Relaxed structures: In3AlAs3Sb

One point defect at a time was put into In3AlAs3Sb: In vacancy (next to 3 As and 1 Sb); Sb vacancy; Al-on-Sb antisite. The perfect cell has 32 atoms. Its lattice was held, and the atoms relaxed.

In3AlAs3Sb (Pmm2), relaxed in r2SCAN+D4:
{"group": "Pmm2", "cell": {"a": 4.322, "b": 8.595, "c": 6.097}, "sites": [["Al", "1b", 0, 0.5, 0.2224], ["As", "1c", 0.5, 0, 0.5082], ["As", "2g", 0, 0.2549, 0.0094], ["In", "1a", 0, 0, 0.26], ["In", "2h", 0.5, 0.2469, 0.7592], ["Sb", "1d", 0.5, 0.5, 0.4723]]}

A neutral In vacancy (next to 3 As and 1 Sb) in In3AlAs3Sb (Pmm2), 32-atom cell, relaxed in r2SCAN:
31
Lattice="0 8.6219 -6.1196 0 -8.6219 -6.1196 -8.6702 0 6.1196" pbc="T T T"
As -2.114 0.007 -9.125
In -2.14 -2.138 -7.584
In -1.991 2.122 -7.548
As -0.057 -6.431 -6.17
As -4.278 2.191 -6.17
As -4.325 -2.228 -6.039
As -0.01 6.393 -6.039
Al -4.334 -4.375 -4.763
Al -4.384 4.227 -4.775
Al -0.002 4.247 -4.763
In -8.621 0.057 -4.563
In -4.385 0.056 -4.563
In -0.017 0.097 -4.525
Sb -2.133 -4.336 -3.228
Sb -6.503 -4.155 -3.188
Sb -2.203 4.286 -3.228
Sb -6.503 3.742 -3.114
As -2.221 0.007 -3.005
As -6.503 0.547 -3.007
In -6.503 -6.508 -1.53
In -2.195 -2.138 -1.465
In -6.503 -1.826 -1.446
In -2.344 2.122 -1.428
In -6.503 6.27 -1.445
As -8.432 2.21 -0.015
As -4.574 2.21 -0.015
As -8.639 -2.176 0.119
As -4.366 -2.176 0.119
Al -8.622 -4.395 1.344
In -4.318 0.097 1.595
As -6.503 -0.135 3.125

A neutral In vacancy (next to 3 As and 1 Sb) in In3AlAs3Sb (Pmm2), 32-atom cell, relaxed in PBEsol:
31
Lattice="0 8.6067 -6.0919 0 -8.6067 -6.0919 -8.6406 0 6.0919" pbc="T T T"
As -2.115 0.02 -9.092
In -2.134 -2.129 -7.55
In -1.978 2.122 -7.493
As -0.056 -6.421 -6.129
As -4.264 2.185 -6.129
As -4.312 -2.221 -6.008
As -0.008 6.386 -6.008
Al -4.323 -4.391 -4.764
Al -4.394 4.223 -4.727
In -8.572 0.051 -4.524
In -4.389 0.051 -4.524
In -0.01 0.119 -4.527
Sb -2.133 -4.33 -3.215
Sb -6.48 -4.154 -3.176
Sb -2.187 4.276 -3.215
As -2.205 0.02 -3
Sb -6.48 3.711 -3.033
As -6.48 0.554 -2.948
In -6.48 -6.5 -1.523
In -2.186 -2.129 -1.458
In -6.48 -1.827 -1.451
In -2.342 2.122 -1.401
In -6.48 6.257 -1.449
As -8.327 2.201 -0.085
As -4.634 2.201 -0.085
As -8.609 -2.168 0.12
As -4.352 -2.168 0.12
Al -8.638 4.215 1.328
Al -8.567 -4.384 1.365
In -4.31 0.119 1.565
As -6.48 -0.132 3.103

A neutral In vacancy (next to 3 As and 1 Sb) in In3AlAs3Sb (Pmm2), 32-atom cell, relaxed in r2SCAN+D4:
31
Lattice="0 8.5951 -6.0967 0 -8.5951 -6.0967 -8.6445 0 6.0967" pbc="T T T"
As -2.108 0.009 -9.092
In -2.133 -2.132 -7.555
In -1.978 2.116 -7.514
As -0.059 -6.411 -6.149
As -4.264 2.184 -6.149
As -4.313 -2.222 -6.016
As -0.01 6.373 -6.016
Al -4.375 4.213 -4.754
Al -4.323 -4.366 -4.747
In -8.593 0.055 -4.546
In -4.373 0.055 -4.546
In -0.015 0.102 -4.51
Sb -2.128 -4.324 -3.217
Sb -6.483 -4.134 -3.172
Sb -2.195 4.271 -3.217
Sb -6.483 3.717 -3.092
As -2.214 0.009 -2.996
As -6.483 0.553 -2.992
In -6.483 -6.487 -1.527
In -2.19 -2.132 -1.458
In -6.483 -1.808 -1.441
In -2.344 2.116 -1.417
In -6.483 6.241 -1.441
As -8.385 2.202 -0.027
As -4.582 2.202 -0.027
As -8.612 -2.168 0.121
As -4.355 -2.168 0.121
Al -8.592 -4.382 1.343
Al -8.643 4.229 1.35
In -4.307 0.102 1.587
As -6.483 -0.139 3.114

A neutral Sb vacancy in In3AlAs3Sb (Pmm2), 32-atom cell, relaxed in r2SCAN:
{"group": "Fmm2", "cell": {"a": 17.244, "b": 17.34, "c": 12.239}, "sites": [["Al", "8c", 0, 0.1273, 0.4878], ["Al", "8c", 0, 0.1419, 0.9687], ["As", "8b", 0.25, 0.25, 0.1288], ["As", "8d", 0.2362, 0, 0.1373], ["As", "16e", 0.1211, 0.1207, 0.3801], ["As", "16e", 0.1247, 0.1232, 0.8802], ["In", "8d", 0.0922, 0, 0.2389], ["In", "8d", 0.1314, 0, 0.7492], ["In", "16e", 0.1294, 0.2465, 0.2599], ["In", "16e", 0.2475, 0.1214, 0.509], ["Sb", "4a", 0, 0, 0.6117], ["Sb", "8c", 0, 0.249, 0.1193]]}

A neutral Sb vacancy in In3AlAs3Sb (Pmm2), 32-atom cell, relaxed in PBEsol:
{"group": "Fmm2", "cell": {"a": 17.213, "b": 17.281, "c": 12.184}, "sites": [["Al", "8c", 0, 0.1279, 0.4874], ["Al", "8c", 0, 0.136, 0.9733], ["As", "8b", 0.25, 0.25, 0.1283], ["As", "8d", 0.2346, 0, 0.1374], ["As", "16e", 0.1214, 0.1203, 0.3795], ["As", "16e", 0.1249, 0.123, 0.8797], ["In", "8d", 0.091, 0, 0.2397], ["In", "8d", 0.1321, 0, 0.7489], ["In", "16e", 0.129, 0.2468, 0.2597], ["In", "16e", 0.2483, 0.1213, 0.5084], ["Sb", "4a", 0, 0, 0.6115], ["Sb", "8c", 0, 0.2479, 0.119]]}

A neutral Sb vacancy in In3AlAs3Sb (Pmm2), 32-atom cell, relaxed in r2SCAN+D4:
{"group": "Fmm2", "cell": {"a": 17.19, "b": 17.289, "c": 12.193}, "sites": [["Al", "8c", 0, 0.1273, 0.4875], ["Al", "8c", 0, 0.1399, 0.9709], ["As", "8b", 0.25, 0.25, 0.1286], ["As", "8d", 0.2359, 0, 0.1373], ["As", "16e", 0.1211, 0.1203, 0.3796], ["As", "16e", 0.1246, 0.123, 0.8806], ["In", "8d", 0.0918, 0, 0.2377], ["In", "8d", 0.1315, 0, 0.7495], ["In", "16e", 0.1293, 0.2467, 0.26], ["In", "16e", 0.2475, 0.1214, 0.5087], ["Sb", "4a", 0, 0, 0.6118], ["Sb", "8c", 0, 0.2489, 0.1192]]}

A neutral Al-on-Sb antisite in In3AlAs3Sb (Pmm2), 32-atom cell, spin-polarized, relaxed in r2SCAN:
{"group": "Fmm2", "cell": {"a": 17.244, "b": 17.34, "c": 12.239}, "sites": [["Al", "4a", 0, 0, 0.106], ["Al", "8c", 0, 0.1208, 0.9805], ["Al", "8c", 0, 0.1271, 0.4889], ["As", "8b", 0.25, 0.25, 0.1288], ["As", "8d", 0.2431, 0, 0.1312], ["As", "16e", 0.1225, 0.1251, 0.383], ["As", "16e", 0.1234, 0.1253, 0.8769], ["In", "8d", 0.115, 0, 0.2573], ["In", "8d", 0.13, 0, 0.7525], ["In", "16e", 0.1268, 0.2482, 0.2544], ["In", "16e", 0.2488, 0.1243, 0.0059], ["Sb", "4a", 0, 0, 0.6124], ["Sb", "8c", 0, 0.2452, 0.1114]]}

A neutral Al-on-Sb antisite in In3AlAs3Sb (Pmm2), 32-atom cell, spin-polarized, relaxed in PBEsol (doubtful):
{"group": "Fmm2", "cell": {"a": 17.213, "b": 17.281, "c": 12.184}, "sites": [["Al", "4a", 0, 0, 0.1074], ["Al", "8c", 0, 0.1208, 0.9818], ["Al", "8c", 0, 0.1269, 0.488], ["As", "8b", 0.25, 0.25, 0.1288], ["As", "8d", 0.2443, 0, 0.1316], ["As", "16e", 0.1228, 0.1246, 0.382], ["As", "16e", 0.1236, 0.1252, 0.8776], ["In", "8d", 0.1155, 0, 0.2543], ["In", "8d", 0.1292, 0, 0.753], ["In", "16e", 0.1268, 0.2482, 0.2547], ["In", "16e", 0.2492, 0.1241, 0.006], ["Sb", "4a", 0, 0, 0.6125], ["Sb", "8c", 0, 0.2457, 0.112]]}

A neutral Al-on-Sb antisite in In3AlAs3Sb (Pmm2), 32-atom cell, spin-polarized, relaxed in r2SCAN+D4:
{"group": "Fmm2", "cell": {"a": 17.19, "b": 17.289, "c": 12.193}, "sites": [["Al", "4a", 0, 0, 0.1058], ["Al", "8c", 0, 0.1207, 0.9803], ["Al", "8c", 0, 0.1272, 0.4891], ["As", "8b", 0.25, 0.25, 0.1286], ["As", "8d", 0.2428, 0, 0.1313], ["As", "16e", 0.1225, 0.125, 0.3831], ["As", "16e", 0.1235, 0.1253, 0.8767], ["In", "8d", 0.1147, 0, 0.2573], ["In", "8d", 0.1301, 0, 0.7524], ["In", "16e", 0.1268, 0.2481, 0.2544], ["In", "16e", 0.2487, 0.1242, 0.0059], ["Sb", "4a", 0, 0, 0.6125], ["Sb", "8c", 0, 0.245, 0.1114]]}
